Relaxed structures: VMoO5

In VMoO5, a fraction x of the Mo atoms was replaced by W. Every composition used one cell of 14 atoms with 2 of these sites, and the atoms and the lattice relaxed.

VMoO5 (P4/n), spin-polarized, relaxed in PBEsol (VASP):
{"group": "P4/n", "origin": 2, "cell": {"a": 6.595, "c": 4.372}, "sites": [["Mo", "2a", 0.25, 0.75, 0], ["O", "2c", 0.25, 0.25, 0.295], ["O", "8g", 0.0318, 0.7377, 0.2364], ["V", "2c", 0.25, 0.25, 0.6625]]}

V2MoWO10 (P-4), spin-polarized, relaxed in BEEF-vdW (VASP) (doubtful):
{"group": "P-4", "cell": {"a": 6.716, "c": 4.772}, "sites": [["Mo", "1a", 0, 0, 0], ["O", "2g", 0, 0.5, 0.3369], ["O", "4h", 0.0132, 0.215, 0.783], ["O", "4h", 0.284, 0.5133, 0.7799], ["V", "2g", 0, 0.5, 0.6731], ["W", "1c", 0.5, 0.5, 0]]}

VWO5 (P4/n), spin-polarized, relaxed in PBEsol (VASP):
{"group": "P4/n", "origin": 2, "cell": {"a": 6.618, "c": 4.368}, "sites": [["O", "2c", 0.25, 0.25, 0.2903], ["O", "8g", 0.0325, 0.7185, 0.2378], ["V", "2c", 0.25, 0.25, 0.6584], ["W", "2a", 0.25, 0.75, 0]]}
